Relaxed structures: RuNiCuAl3

In RuNiCuAl3, every Ru atom was replaced by Co, Rh or Ir. Each began in the structure of RuNiCuAl3, and the atoms and the lattice relaxed within its symmetry.

RuNiCuAl3 (Cmcm), unstable to distortion according to a learned potential, relaxed in PBEsol (our DFT code):
{"group": "Cmcm", "cell": {"a": 4.225, "b": 8.535, "c": 8.568}, "sites": [["Al", "4c", 0, 0.1457, 0.25], ["Al", "8f", 0, 0.3382, 0.5084], ["Cu", "4c", 0, 0.4814, 0.25], ["Ni", "4c", 0, 0.1885, 0.75], ["Ru", "4a", 0, 0, 0]]}

RuNiCuAl3 (Cmcm), unstable to distortion according to a learned potential, relaxed in r2SCAN+rVV10 (our DFT code):
{"group": "Cmcm", "cell": {"a": 4.208, "b": 8.578, "c": 8.524}, "sites": [["Al", "4c", 0, 0.1473, 0.25], ["Al", "8f", 0, 0.3382, 0.5076], ["Cu", "4c", 0, 0.4826, 0.25], ["Ni", "4c", 0, 0.1885, 0.75], ["Ru", "4a", 0, 0, 0]]}

RuNiCuAl3 (Cmcm), unstable to distortion according to a learned potential, relaxed in LDA (SIESTA):
{"group": "Cmcm", "cell": {"a": 4.192, "b": 8.457, "c": 8.49}, "sites": [["Al", "4c", 0, 0.1466, 0.25], ["Al", "8f", 0, 0.3376, 0.5078], ["Cu", "4c", 0, 0.4818, 0.25], ["Ni", "4c", 0, 0.1889, 0.75], ["Ru", "4a", 0, 0, 0]]}

CoNiCuAl3 (Cmcm), unstable to distortion according to a learned potential, relaxed in PBEsol (our DFT code):
{"group": "Cmcm", "cell": {"a": 4.139, "b": 8.419, "c": 8.377}, "sites": [["Al", "4c", 0, 0.141, 0.25], ["Al", "8f", 0, 0.3414, 0.5056], ["Co", "4a", 0, 0, 0], ["Cu", "4c", 0, 0.4848, 0.25], ["Ni", "4c", 0, 0.1841, 0.75]]}

CoNiCuAl3 (Cmcm), unstable to distortion according to a learned potential, relaxed in r2SCAN+rVV10 (our DFT code):
{"group": "Cmcm", "cell": {"a": 4.125, "b": 8.432, "c": 8.343}, "sites": [["Al", "4c", 0, 0.1426, 0.25], ["Al", "8f", 0, 0.3414, 0.5052], ["Co", "4a", 0, 0, 0], ["Cu", "4c", 0, 0.4857, 0.25], ["Ni", "4c", 0, 0.1834, 0.75]]}

CoNiCuAl3 (Cmcm), unstable to distortion according to a learned potential, relaxed in LDA (SIESTA):
{"group": "Cmcm", "cell": {"a": 4.1, "b": 8.311, "c": 8.298}, "sites": [["Al", "4c", 0, 0.1417, 0.25], ["Al", "8f", 0, 0.3409, 0.5053], ["Co", "4a", 0, 0, 0], ["Cu", "4c", 0, 0.4846, 0.25], ["Ni", "4c", 0, 0.1841, 0.75]]}

RhNiCuAl3 (Cmcm), unstable to distortion according to a learned potential, relaxed in PBEsol (our DFT code):
{"group": "Cmcm", "cell": {"a": 4.261, "b": 8.425, "c": 8.632}, "sites": [["Al", "4c", 0, 0.1467, 0.25], ["Al", "8f", 0, 0.3386, 0.5099], ["Cu", "4c", 0, 0.4809, 0.25], ["Ni", "4c", 0, 0.1914, 0.75], ["Rh", "4a", 0, 0, 0]]}

RhNiCuAl3 (Cmcm), unstable to distortion according to a learned potential, relaxed in r2SCAN+rVV10 (our DFT code):
{"group": "Cmcm", "cell": {"a": 4.241, "b": 8.479, "c": 8.582}, "sites": [["Al", "4c", 0, 0.1483, 0.25], ["Al", "8f", 0, 0.3388, 0.509], ["Cu", "4c", 0, 0.4819, 0.25], ["Ni", "4c", 0, 0.1916, 0.75], ["Rh", "4a", 0, 0, 0]]}

RhNiCuAl3 (Cmcm), unstable to distortion according to a learned potential, relaxed in LDA (SIESTA):
{"group": "Cmcm", "cell": {"a": 4.227, "b": 8.345, "c": 8.554}, "sites": [["Al", "4c", 0, 0.1474, 0.25], ["Al", "8f", 0, 0.338, 0.5093], ["Cu", "4c", 0, 0.4811, 0.25], ["Ni", "4c", 0, 0.1916, 0.75], ["Rh", "4a", 0, 0, 0]]}

IrNiCuAl3 (Cmcm), unstable to distortion according to a learned potential, relaxed in PBEsol (our DFT code):
{"group": "Cmcm", "cell": {"a": 4.319, "b": 8.259, "c": 8.777}, "sites": [["Al", "4c", 0, 0.1468, 0.25], ["Al", "8f", 0, 0.3368, 0.5143], ["Cu", "4c", 0, 0.4791, 0.25], ["Ir", "4a", 0, 0, 0], ["Ni", "4c", 0, 0.1887, 0.75]]}

IrNiCuAl3 (Cmcm), unstable to distortion according to a learned potential, relaxed in r2SCAN+rVV10 (our DFT code):
{"group": "Cmcm", "cell": {"a": 4.297, "b": 8.312, "c": 8.722}, "sites": [["Al", "4c", 0, 0.1481, 0.25], ["Al", "8f", 0, 0.337, 0.513], ["Cu", "4c", 0, 0.4798, 0.25], ["Ir", "4a", 0, 0, 0], ["Ni", "4c", 0, 0.1891, 0.75]]}

IrNiCuAl3 (Cmcm), unstable to distortion according to a learned potential, relaxed in LDA (SIESTA):
{"group": "Cmcm", "cell": {"a": 4.281, "b": 8.199, "c": 8.686}, "sites": [["Al", "4c", 0, 0.1479, 0.25], ["Al", "8f", 0, 0.3363, 0.5135], ["Cu", "4c", 0, 0.4796, 0.25], ["Ir", "4a", 0, 0, 0], ["Ni", "4c", 0, 0.189, 0.75]]}
